Relaxed structures: La5PSb4

Biaxial strain was applied to La5PSb4 in the (001) plane. Positive strain is tensile. The atoms and the rest of the lattice relaxed, so that the only stress is the imposed one.

La5PSb4 (I4/mmm), relaxed in PBEsol (VASP):
{"group": "I4/mmm", "cell": {"a": 4.505, "c": 31.749}, "sites": [["La", "2a", 0, 0, 0], ["La", "4e", 0, 0, 0.2], ["La", "4e", 0, 0, 0.4059], ["P", "2b", 0, 0, 0.5], ["Sb", "4e", 0, 0, 0.0993], ["Sb", "4e", 0, 0, 0.3022]]}

La5PSb4 (I4/mmm), relaxed in GAM (VASP):
{"group": "I4/mmm", "cell": {"a": 4.64, "c": 32.628}, "sites": [["La", "2a", 0, 0, 0], ["La", "4e", 0, 0, 0.1997], ["La", "4e", 0, 0, 0.4074], ["P", "2b", 0, 0, 0.5], ["Sb", "4e", 0, 0, 0.0985], ["Sb", "4e", 0, 0, 0.3023]]}

La5PSb4 (I4/mmm), +1.2% biaxial strain in the (001) plane, relaxed in r2SCAN (VASP):
{"group": "I4/mmm", "cell": {"a": 4.635, "c": 32.163}, "sites": [["La", "2a", 0, 0, 0], ["La", "4e", 0, 0, 0.1998], ["La", "4e", 0, 0, 0.406], ["P", "2b", 0, 0, 0.5], ["Sb", "4e", 0, 0, 0.0988], ["Sb", "4e", 0, 0, 0.302]]}

La5PSb4 (I4/mmm), +1.2% biaxial strain in the (001) plane, relaxed in PBEsol (VASP):
{"group": "I4/mmm", "cell": {"a": 4.559, "c": 31.668}, "sites": [["La", "2a", 0, 0, 0], ["La", "4e", 0, 0, 0.2], ["La", "4e", 0, 0, 0.4059], ["P", "2b", 0, 0, 0.5], ["Sb", "4e", 0, 0, 0.0992], ["Sb", "4e", 0, 0, 0.3021]]}

La5PSb4 (I4/mmm), +1.2% biaxial strain in the (001) plane, relaxed in GAM (VASP):
{"group": "I4/mmm", "cell": {"a": 4.696, "c": 32.507}, "sites": [["La", "2a", 0, 0, 0], ["La", "4e", 0, 0, 0.1998], ["La", "4e", 0, 0, 0.4075], ["P", "2b", 0, 0, 0.5], ["Sb", "4e", 0, 0, 0.0985], ["Sb", "4e", 0, 0, 0.3023]]}

La5PSb4 (I4/mmm), +2.4% biaxial strain in the (001) plane, relaxed in r2SCAN (VASP):
{"group": "I4/mmm", "cell": {"a": 4.69, "c": 32.059}, "sites": [["La", "2a", 0, 0, 0], ["La", "4e", 0, 0, 0.1999], ["La", "4e", 0, 0, 0.4061], ["P", "2b", 0, 0, 0.5], ["Sb", "4e", 0, 0, 0.0987], ["Sb", "4e", 0, 0, 0.302]]}

La5PSb4 (I4/mmm), +2.4% biaxial strain in the (001) plane, relaxed in PBEsol (VASP):
{"group": "I4/mmm", "cell": {"a": 4.613, "c": 31.587}, "sites": [["La", "2a", 0, 0, 0], ["La", "4e", 0, 0, 0.2], ["La", "4e", 0, 0, 0.406], ["P", "2b", 0, 0, 0.5], ["Sb", "4e", 0, 0, 0.0992], ["Sb", "4e", 0, 0, 0.3021]]}

La5PSb4 (I4/mmm), +2.4% biaxial strain in the (001) plane, relaxed in GAM (VASP):
{"group": "I4/mmm", "cell": {"a": 4.751, "c": 32.387}, "sites": [["La", "2a", 0, 0, 0], ["La", "4e", 0, 0, 0.1999], ["La", "4e", 0, 0, 0.4076], ["P", "2b", 0, 0, 0.5], ["Sb", "4e", 0, 0, 0.0984], ["Sb", "4e", 0, 0, 0.3024]]}

La5PSb4 (I4/mmm), +3.6% biaxial strain in the (001) plane, relaxed in r2SCAN (VASP):
{"group": "I4/mmm", "cell": {"a": 4.745, "c": 31.958}, "sites": [["La", "2a", 0, 0, 0], ["La", "4e", 0, 0, 0.2], ["La", "4e", 0, 0, 0.4061], ["P", "2b", 0, 0, 0.5], ["Sb", "4e", 0, 0, 0.0987], ["Sb", "4e", 0, 0, 0.3021]]}

La5PSb4 (I4/mmm), +3.6% biaxial strain in the (001) plane, relaxed in PBEsol (VASP):
{"group": "I4/mmm", "cell": {"a": 4.667, "c": 31.508}, "sites": [["La", "2a", 0, 0, 0], ["La", "4e", 0, 0, 0.2001], ["La", "4e", 0, 0, 0.4061], ["P", "2b", 0, 0, 0.5], ["Sb", "4e", 0, 0, 0.0991], ["Sb", "4e", 0, 0, 0.3022]]}

La5PSb4 (I4/mmm), +3.6% biaxial strain in the (001) plane, relaxed in GAM (VASP):
{"group": "I4/mmm", "cell": {"a": 4.807, "c": 32.269}, "sites": [["La", "2a", 0, 0, 0], ["La", "4e", 0, 0, 0.1999], ["La", "4e", 0, 0, 0.4077], ["P", "2b", 0, 0, 0.5], ["Sb", "4e", 0, 0, 0.0984], ["Sb", "4e", 0, 0, 0.3024]]}

La5PSb4 (I4/mmm), +3.6% biaxial strain in the (001) plane, other dimensions held, relaxed in r2SCAN (VASP):
{"group": "I4/mmm", "cell": {"a": 4.745, "c": 32.269}, "sites": [["La", "2a", 0, 0, 0], ["La", "4e", 0, 0, 0.1998], ["La", "4e", 0, 0, 0.4063], ["P", "2b", 0, 0, 0.5], ["Sb", "4e", 0, 0, 0.0985], ["Sb", "4e", 0, 0, 0.302]]}

La5PSb4 (I4/mmm), +3.6% biaxial strain in the (001) plane, other dimensions held, relaxed in PBEsol (VASP):
{"group": "I4/mmm", "cell": {"a": 4.667, "c": 31.749}, "sites": [["La", "2a", 0, 0, 0], ["La", "4e", 0, 0, 0.2], ["La", "4e", 0, 0, 0.4061], ["P", "2b", 0, 0, 0.5], ["Sb", "4e", 0, 0, 0.099], ["Sb", "4e", 0, 0, 0.3021]]}

La5PSb4 (I4/mmm), +3.6% biaxial strain in the (001) plane, other dimensions held, relaxed in GAM (VASP):
{"group": "I4/mmm", "cell": {"a": 4.807, "c": 32.63}, "sites": [["La", "2a", 0, 0, 0], ["La", "4e", 0, 0, 0.1998], ["La", "4e", 0, 0, 0.4079], ["P", "2b", 0, 0, 0.5], ["Sb", "4e", 0, 0, 0.0981], ["Sb", "4e", 0, 0, 0.3023]]}
